Relaxed structures: TaMoS2Te2

In TaMoS2Te2, one Mo atom in 4 was replaced by Sb or W. All runs used one cell of 24 atoms, in which the atoms and the lattice relaxed.

TaMoS2Te2 (P-6m2), relaxed in PBE+D3(BJ) (VASP):
{"group": "P-6m2", "cell": {"a": 3.28, "c": 13.258}, "sites": [["Mo", "1d", "1/3", "2/3", 0.5], ["S", "2i", "2/3", "1/3", 0.3851], ["Ta", "1e", "2/3", "1/3", 0], ["Te", "2h", "1/3", "2/3", 0.1561]]}

Sb substituting for Mo in TaMoS2Te2 (P-6m2), 1 in 4, relaxed in PBE+D3(BJ) (VASP):
{"group": "P-6m2", "cell": {"a": 6.876, "c": 12.798}, "sites": [["Mo", "3k", 0.0086, 0.5043, 0.5], ["S", "2i", "2/3", "1/3", 0.3875], ["S", "6n", 0.1791, 0.3582, 0.3809], ["Sb", "1b", 0, 0, 0.5], ["Ta", "1e", "2/3", "1/3", 0], ["Ta", "3j", 0.1768, 0.3535, 0], ["Te", "2g", 0, 0, 0.1442], ["Te", "6n", 0.5008, 0.0015, 0.155]]}

W substituting for Mo in TaMoS2Te2 (P-6m2), 1 in 4, relaxed in PBE+D3(BJ) (VASP):
{"group": "P-6m2", "cell": {"a": 6.559, "c": 13.282}, "sites": [["Mo", "3k", 0.5006, 0.0011, 0.5], ["S", "2i", "2/3", "1/3", 0.385], ["S", "6n", 0.1663, 0.3325, 0.3852], ["Ta", "1e", "2/3", "1/3", 0], ["Ta", "3j", 0.1668, 0.3335, 0], ["Te", "2g", 0, 0, 0.1557], ["Te", "6n", 0.5, 0, 0.1558], ["W", "1b", 0, 0, 0.5]]}
